Relaxed structures: ScNbSi2

The amount of Ti in strained ScNbSi2 was varied, by putting it in place of one Nb atom in cells of 32 and 16 atoms. In each cell the atoms and the lattice normal to the strained plane relaxed.

ScNbSi2 (Pmn21), under -2.4% of biaxial strain in the (010) plane (on the ordered crystal's own axes), relaxed in PBEsol (GPAW):
{"group": "Pmn2_1", "cell": {"a": 3.571, "b": 7.029, "c": 5.005}, "sites": [["Nb", "2a", 0, 0.5652, 0.1241], ["Sc", "2a", 0, 0.0722, 0.373], ["Si", "2a", 0, 0.2178, 0.8558], ["Si", "2a", 0, 0.7013, 0.6471]]}

Ti substituting for Nb in ScNbSi2 (Pmn21), under -2.4% of biaxial strain in the (010) plane (on the ordered crystal's own axes), 12.5% Ti, relaxed in PBEsol (GPAW):
32
Lattice="5.0038 0 7.032 5.0068 0 -7.0341 5.0053 7.1424 -0.0011" pbc="T T T"
Si 4.286 0.004 -5.503
Si 5.761 1.786 -4.927
Ti 8.138 1.786 -3.954
Nb 8.128 5.366 -3.973
Nb 5.631 3.573 -3.066
Nb 10.637 7.141 -3.067
Si 3.245 0.003 -2.099
Si 8.243 0.008 -2.114
Si 8.243 3.563 -2.114
Si 6.785 1.786 -1.538
Si 6.791 5.355 -1.535
Si 11.796 5.359 -1.536
Sc 4.372 1.786 -0.506
Sc 9.374 1.786 -0.508
Sc 4.371 5.359 -0.507
Sc 9.376 5.355 -0.508
Sc 6.868 0.002 0.506
Sc 6.868 3.569 0.506
Sc 11.874 3.574 0.498
Sc 6.869 7.14 0.499
Si 4.268 0.012 1.546
Si 4.268 3.559 1.546
Si 9.289 3.567 1.529
Si 5.745 1.786 2.104
Si 5.737 5.352 2.093
Si 10.742 5.362 2.091
Nb 8.131 1.786 3.054
Nb 8.127 5.347 3.06
Nb 5.623 0.003 3.971
Nb 5.623 3.568 3.971
Si 8.249 3.568 4.933
Si 6.785 1.786 5.5
